Relaxed structures: SnSiO4

In SnSiO4, every Sn atom was replaced by Ti, Ge, Zr or Hf. Each began in the structure of SnSiO4, and the atoms and the lattice relaxed within its symmetry.

TiSiO4 (F-43m), held on the lattice of SnSiO4, relaxed in PBEsol (Quantum ESPRESSO):
{"group": "F-43m", "cell": {"a": 8.131}, "sites": [["O", "16e", 0.1185, 0.1185, 0.6185], ["Si", "4b", 0, 0, 0.5], ["Ti", "4d", 0.25, 0.25, 0.75]]}
